Tetragonal Sc2CN from first principles

Sc2CN was modelled from ZrN (Fm-3m) by replacing 50% of the N by C in an ordered pattern, then replacing Zr by Sc.

Method
We optimised the atoms and lattice with plane-wave PBE in VASP, keeping the symmetry. For comparison we relaxed it with the machine-learned potential PET-MAD-S 1.6 and LDA (our DFT code).

Computing times, on virtual CPUs of a shared Intel Xeon (Granite Rapids) server
Method | k-points | One run
PBE (VASP) | 12×12×9 | not given
LDA (our DFT code) | 12×12×9 | 9.3 s on 1 CPU
r2SCAN+SOC (our DFT code) | 12×12×9 | 2.9 min on 1 CPU
PET-MAD-S 1.6 | n/a | under 1 s on 1 CPU
One run is the wall time to compute the 4-atom cell from scratch, at fixed geometry with those k-points, plus any analysis of its bands, orbitals and charges, which differs between methods.

The density of states is a broadened average over interpolated bands, and can be 20% or more from the value at the Fermi level itself. The formation energy's elemental references include diamond-cubic C. The Fermi velocity is from interpolated bands, which at times puts it 10 to 20% too low.

Structure
Tetragonal, P4/mmm (No. 123), with a = 3.256 Å, c = 4.597 Å
C 1a (0, 0, 0)
N 1d (1/2, 1/2, 1/2)
Sc 1b (0, 0, 1/2), 1c (1/2, 1/2, 0)

Properties
Formation energy (eV/atom): PBE gives −1.029, PET-MAD-S 1.6 gives −1.251, LDA gives −1.222
Volume per atom (Å³): PBE gives 12.18, PET-MAD-S 1.6 gives 11.98, LDA gives 11.45
Bulk modulus (GPa): PET-MAD-S 1.6 gives 169
Density of states at E_F (states/eV per atom): PBE gives 0.44, LDA gives 0.42
Highest phonon at Γ (cm⁻¹): PET-MAD-S 1.6 gives 508
Mean Fermi velocity (10⁵ m/s): PBE gives 5.2, LDA gives 5.5

It has no band gap in PBE, and the states at the Fermi level are mainly C p and Sc d.

Stability
At 0 K, PBE in our DFT code finds no imaginary vibration at the zone centre.